Relaxed structures: GeSe

In GeSe, every Se atom was replaced by S or Te. Each began in the structure of GeSe, and the atoms and the lattice relaxed within its symmetry.

GeS (Fm-3m), unstable to distortion according to a learned potential, relaxed in LDA (VASP):
{"group": "Fm-3m", "cell": {"a": 5.31}, "sites": [["Ge", "4a", 0, 0, 0], ["S", "4b", 0, 0, 0.5]]}

GeTe (Fm-3m), unstable to distortion according to a learned potential, relaxed in rSCAN (GPAW):
{"group": "Fm-3m", "cell": {"a": 5.967}, "sites": [["Ge", "4a", 0, 0, 0], ["Te", "4b", 0, 0, 0.5]]}

GeS (Fm-3m), held on the lattice of GeSe, relaxed in LDA (VASP):
{"group": "Fm-3m", "cell": {"a": 5.529}, "sites": [["Ge", "4a", 0, 0, 0], ["S", "4b", 0, 0, 0.5]]}

GeS (Fm-3m), held on the lattice of GeSe, relaxed in rSCAN (GPAW):
{"group": "Fm-3m", "cell": {"a": 5.612}, "sites": [["Ge", "4a", 0, 0, 0], ["S", "4b", 0, 0, 0.5]]}
